Relaxed structures: Ge3Si

Biaxial strain was applied to Ge3Si in the (0001) plane. Positive strain is tensile. The atoms and the rest of the lattice relaxed, so that the only stress is the imposed one.

Ge3Si (P3m1), relaxed in r2SCAN (VASP):
{"group": "P3m1", "cell": {"a": 3.956, "c": 12.989}, "sites": [["Ge", "1a", 0, 0, 0.0965], ["Ge", "1a", 0, 0, 0.4083], ["Ge", "1a", 0, 0, 0.9077], ["Ge", "1b", "1/3", "2/3", 0.3427], ["Ge", "1c", "2/3", "1/3", 0.6526], ["Ge", "1c", "2/3", "1/3", 0.843], ["Si", "1a", 0, 0, 0.5924], ["Si", "1b", "1/3", "2/3", 0.1568]]}

Ge3Si (P3m1), relaxed in rSCAN (VASP):
{"group": "P3m1", "cell": {"a": 3.965, "c": 13.017}, "sites": [["Ge", "1a", 0, 0, 0.0965], ["Ge", "1a", 0, 0, 0.4083], ["Ge", "1a", 0, 0, 0.9077], ["Ge", "1b", "1/3", "2/3", 0.3428], ["Ge", "1c", "2/3", "1/3", 0.6525], ["Ge", "1c", "2/3", "1/3", 0.843], ["Si", "1a", 0, 0, 0.5923], ["Si", "1b", "1/3", "2/3", 0.1569]]}

Ge3Si (P3m1), relaxed in LDA (CP2K):
{"group": "P3m1", "cell": {"a": 3.905, "c": 12.817}, "sites": [["Ge", "1a", 0, 0, 0.096], ["Ge", "1a", 0, 0, 0.4081], ["Ge", "1a", 0, 0, 0.9075], ["Ge", "1b", "1/3", "2/3", 0.3431], ["Ge", "1c", "2/3", "1/3", 0.653], ["Ge", "1c", "2/3", "1/3", 0.8432], ["Si", "1a", 0, 0, 0.5925], ["Si", "1b", "1/3", "2/3", 0.1566]]}

Ge3Si (P3m1), -1.5% biaxial strain in the (0001) plane, relaxed in r2SCAN (VASP):
{"group": "P3m1", "cell": {"a": 3.896, "c": 13.046}, "sites": [["Ge", "1a", 0, 0, 0.0958], ["Ge", "1a", 0, 0, 0.409], ["Ge", "1a", 0, 0, 0.9083], ["Ge", "1b", "1/3", "2/3", 0.342], ["Ge", "1c", "2/3", "1/3", 0.6533], ["Ge", "1c", "2/3", "1/3", 0.8423], ["Si", "1a", 0, 0, 0.592], ["Si", "1b", "1/3", "2/3", 0.1573]]}

Ge3Si (P3m1), -1.5% biaxial strain in the (0001) plane, relaxed in PBEsol (GPAW):
{"group": "P3m1", "cell": {"a": 3.906, "c": 13.078}, "sites": [["Ge", "1a", 0, 0, 0.0958], ["Ge", "1a", 0, 0, 0.4089], ["Ge", "1a", 0, 0, 0.9083], ["Ge", "1b", "1/3", "2/3", 0.3421], ["Ge", "1c", "2/3", "1/3", 0.6533], ["Ge", "1c", "2/3", "1/3", 0.8422], ["Si", "1a", 0, 0, 0.5919], ["Si", "1b", "1/3", "2/3", 0.1574]]}

Ge3Si (P3m1), -1.5% biaxial strain in the (0001) plane, relaxed in rSCAN (VASP):
{"group": "P3m1", "cell": {"a": 3.905, "c": 13.078}, "sites": [["Ge", "1a", 0, 0, 0.0959], ["Ge", "1a", 0, 0, 0.4089], ["Ge", "1a", 0, 0, 0.9083], ["Ge", "1b", "1/3", "2/3", 0.3421], ["Ge", "1c", "2/3", "1/3", 0.6532], ["Ge", "1c", "2/3", "1/3", 0.8423], ["Si", "1a", 0, 0, 0.5918], ["Si", "1b", "1/3", "2/3", 0.1574]]}

Ge3Si (P3m1), -1.5% biaxial strain in the (0001) plane, relaxed in LDA (CP2K):
{"group": "P3m1", "cell": {"a": 3.847, "c": 12.878}, "sites": [["Ge", "1a", 0, 0, 0.0953], ["Ge", "1a", 0, 0, 0.4087], ["Ge", "1a", 0, 0, 0.9081], ["Ge", "1b", "1/3", "2/3", 0.3424], ["Ge", "1c", "2/3", "1/3", 0.6537], ["Ge", "1c", "2/3", "1/3", 0.8426], ["Si", "1a", 0, 0, 0.592], ["Si", "1b", "1/3", "2/3", 0.1572]]}

Ge3Si (P3m1), -0.75% biaxial strain in the (0001) plane, relaxed in r2SCAN (VASP):
{"group": "P3m1", "cell": {"a": 3.926, "c": 13.016}, "sites": [["Ge", "1a", 0, 0, 0.0962], ["Ge", "1a", 0, 0, 0.4086], ["Ge", "1a", 0, 0, 0.908], ["Ge", "1b", "1/3", "2/3", 0.3424], ["Ge", "1c", "2/3", "1/3", 0.6529], ["Ge", "1c", "2/3", "1/3", 0.8426], ["Si", "1a", 0, 0, 0.5922], ["Si", "1b", "1/3", "2/3", 0.1571]]}

Ge3Si (P3m1), -0.75% biaxial strain in the (0001) plane, relaxed in PBEsol (GPAW):
{"group": "P3m1", "cell": {"a": 3.936, "c": 13.042}, "sites": [["Ge", "1a", 0, 0, 0.0962], ["Ge", "1a", 0, 0, 0.4086], ["Ge", "1a", 0, 0, 0.908], ["Ge", "1b", "1/3", "2/3", 0.3425], ["Ge", "1c", "2/3", "1/3", 0.6529], ["Ge", "1c", "2/3", "1/3", 0.8426], ["Si", "1a", 0, 0, 0.5922], ["Si", "1b", "1/3", "2/3", 0.157]]}

Ge3Si (P3m1), -0.75% biaxial strain in the (0001) plane, relaxed in rSCAN (VASP):
{"group": "P3m1", "cell": {"a": 3.935, "c": 13.047}, "sites": [["Ge", "1a", 0, 0, 0.0962], ["Ge", "1a", 0, 0, 0.4086], ["Ge", "1a", 0, 0, 0.908], ["Ge", "1b", "1/3", "2/3", 0.3425], ["Ge", "1c", "2/3", "1/3", 0.6528], ["Ge", "1c", "2/3", "1/3", 0.8427], ["Si", "1a", 0, 0, 0.5921], ["Si", "1b", "1/3", "2/3", 0.1571]]}

Ge3Si (P3m1), -0.75% biaxial strain in the (0001) plane, relaxed in LDA (CP2K):
{"group": "P3m1", "cell": {"a": 3.876, "c": 12.846}, "sites": [["Ge", "1a", 0, 0, 0.0957], ["Ge", "1a", 0, 0, 0.4084], ["Ge", "1a", 0, 0, 0.9078], ["Ge", "1b", "1/3", "2/3", 0.3427], ["Ge", "1c", "2/3", "1/3", 0.6533], ["Ge", "1c", "2/3", "1/3", 0.8429], ["Si", "1a", 0, 0, 0.5923], ["Si", "1b", "1/3", "2/3", 0.1569]]}

Ge3Si (P3m1), +0.75% biaxial strain in the (0001) plane, relaxed in r2SCAN (VASP):
{"group": "P3m1", "cell": {"a": 3.985, "c": 12.964}, "sites": [["Ge", "1a", 0, 0, 0.0967], ["Ge", "1a", 0, 0, 0.408], ["Ge", "1a", 0, 0, 0.9074], ["Ge", "1b", "1/3", "2/3", 0.3431], ["Ge", "1c", "2/3", "1/3", 0.6523], ["Ge", "1c", "2/3", "1/3", 0.8433], ["Si", "1a", 0, 0, 0.5926], ["Si", "1b", "1/3", "2/3", 0.1565]]}

Ge3Si (P3m1), +0.75% biaxial strain in the (0001) plane, relaxed in PBEsol (GPAW):
{"group": "P3m1", "cell": {"a": 3.995, "c": 12.971}, "sites": [["Ge", "1a", 0, 0, 0.0969], ["Ge", "1a", 0, 0, 0.4078], ["Ge", "1a", 0, 0, 0.9073], ["Ge", "1b", "1/3", "2/3", 0.3433], ["Ge", "1c", "2/3", "1/3", 0.6522], ["Ge", "1c", "2/3", "1/3", 0.8434], ["Si", "1a", 0, 0, 0.5928], ["Si", "1b", "1/3", "2/3", 0.1564]]}

Ge3Si (P3m1), +0.75% biaxial strain in the (0001) plane, relaxed in rSCAN (VASP):
{"group": "P3m1", "cell": {"a": 3.995, "c": 12.989}, "sites": [["Ge", "1a", 0, 0, 0.0968], ["Ge", "1a", 0, 0, 0.408], ["Ge", "1a", 0, 0, 0.9074], ["Ge", "1b", "1/3", "2/3", 0.3432], ["Ge", "1c", "2/3", "1/3", 0.6522], ["Ge", "1c", "2/3", "1/3", 0.8433], ["Si", "1a", 0, 0, 0.5926], ["Si", "1b", "1/3", "2/3", 0.1566]]}

Ge3Si (P3m1), +0.75% biaxial strain in the (0001) plane, relaxed in LDA (CP2K):
{"group": "P3m1", "cell": {"a": 3.934, "c": 12.788}, "sites": [["Ge", "1a", 0, 0, 0.0963], ["Ge", "1a", 0, 0, 0.4078], ["Ge", "1a", 0, 0, 0.9072], ["Ge", "1b", "1/3", "2/3", 0.3434], ["Ge", "1c", "2/3", "1/3", 0.6526], ["Ge", "1c", "2/3", "1/3", 0.8435], ["Si", "1a", 0, 0, 0.5928], ["Si", "1b", "1/3", "2/3", 0.1564]]}

Ge3Si (P3m1), +1.5% biaxial strain in the (0001) plane, relaxed in r2SCAN (VASP):
{"group": "P3m1", "cell": {"a": 4.015, "c": 12.936}, "sites": [["Ge", "1a", 0, 0, 0.097], ["Ge", "1a", 0, 0, 0.4078], ["Ge", "1a", 0, 0, 0.9071], ["Ge", "1b", "1/3", "2/3", 0.3435], ["Ge", "1c", "2/3", "1/3", 0.6519], ["Ge", "1c", "2/3", "1/3", 0.8436], ["Si", "1a", 0, 0, 0.5928], ["Si", "1b", "1/3", "2/3", 0.1563]]}

Ge3Si (P3m1), +1.5% biaxial strain in the (0001) plane, relaxed in PBEsol (GPAW):
{"group": "P3m1", "cell": {"a": 4.025, "c": 12.932}, "sites": [["Ge", "1a", 0, 0, 0.0972], ["Ge", "1a", 0, 0, 0.4075], ["Ge", "1a", 0, 0, 0.9069], ["Ge", "1b", "1/3", "2/3", 0.3437], ["Ge", "1c", "2/3", "1/3", 0.6518], ["Ge", "1c", "2/3", "1/3", 0.8438], ["Si", "1a", 0, 0, 0.5931], ["Si", "1b", "1/3", "2/3", 0.1561]]}

Ge3Si (P3m1), +1.5% biaxial strain in the (0001) plane, relaxed in rSCAN (VASP):
{"group": "P3m1", "cell": {"a": 4.024, "c": 12.962}, "sites": [["Ge", "1a", 0, 0, 0.0971], ["Ge", "1a", 0, 0, 0.4077], ["Ge", "1a", 0, 0, 0.9071], ["Ge", "1b", "1/3", "2/3", 0.3435], ["Ge", "1c", "2/3", "1/3", 0.6519], ["Ge", "1c", "2/3", "1/3", 0.8436], ["Si", "1a", 0, 0, 0.5928], ["Si", "1b", "1/3", "2/3", 0.1564]]}

Ge3Si (P3m1), +1.5% biaxial strain in the (0001) plane, relaxed in LDA (CP2K):
{"group": "P3m1", "cell": {"a": 3.964, "c": 12.758}, "sites": [["Ge", "1a", 0, 0, 0.0966], ["Ge", "1a", 0, 0, 0.4075], ["Ge", "1a", 0, 0, 0.9069], ["Ge", "1b", "1/3", "2/3", 0.3437], ["Ge", "1c", "2/3", "1/3", 0.6523], ["Ge", "1c", "2/3", "1/3", 0.8439], ["Si", "1a", 0, 0, 0.593], ["Si", "1b", "1/3", "2/3", 0.1561]]}

Ge3Si (P3m1), +1.5% biaxial strain in the (0001) plane, other dimensions held, relaxed in r2SCAN (VASP):
{"group": "P3m1", "cell": {"a": 4.015, "c": 12.987}, "sites": [["Ge", "1a", 0, 0, 0.0969], ["Ge", "1a", 0, 0, 0.4079], ["Ge", "1a", 0, 0, 0.9072], ["Ge", "1b", "1/3", "2/3", 0.3433], ["Ge", "1c", "2/3", "1/3", 0.652], ["Ge", "1c", "2/3", "1/3", 0.8435], ["Si", "1a", 0, 0, 0.5927], ["Si", "1b", "1/3", "2/3", 0.1564]]}

Ge3Si (P3m1), +1.5% biaxial strain in the (0001) plane, other dimensions held, relaxed in PBEsol (GPAW):
{"group": "P3m1", "cell": {"a": 4.025, "c": 13.006}, "sites": [["Ge", "1a", 0, 0, 0.097], ["Ge", "1a", 0, 0, 0.4077], ["Ge", "1a", 0, 0, 0.9071], ["Ge", "1b", "1/3", "2/3", 0.3435], ["Ge", "1c", "2/3", "1/3", 0.652], ["Ge", "1c", "2/3", "1/3", 0.8435], ["Si", "1a", 0, 0, 0.5928], ["Si", "1b", "1/3", "2/3", 0.1563]]}

Ge3Si (P3m1), +1.5% biaxial strain in the (0001) plane, other dimensions held, relaxed in rSCAN (VASP):
{"group": "P3m1", "cell": {"a": 4.024, "c": 13.017}, "sites": [["Ge", "1a", 0, 0, 0.0969], ["Ge", "1a", 0, 0, 0.4078], ["Ge", "1a", 0, 0, 0.9072], ["Ge", "1b", "1/3", "2/3", 0.3434], ["Ge", "1c", "2/3", "1/3", 0.652], ["Ge", "1c", "2/3", "1/3", 0.8435], ["Si", "1a", 0, 0, 0.5926], ["Si", "1b", "1/3", "2/3", 0.1565]]}

Ge3Si (P3m1), +1.5% biaxial strain in the (0001) plane, other dimensions held, relaxed in LDA (CP2K):
{"group": "P3m1", "cell": {"a": 3.964, "c": 12.817}, "sites": [["Ge", "1a", 0, 0, 0.0965], ["Ge", "1a", 0, 0, 0.4076], ["Ge", "1a", 0, 0, 0.9071], ["Ge", "1b", "1/3", "2/3", 0.3436], ["Ge", "1c", "2/3", "1/3", 0.6524], ["Ge", "1c", "2/3", "1/3", 0.8437], ["Si", "1a", 0, 0, 0.5929], ["Si", "1b", "1/3", "2/3", 0.1562]]}
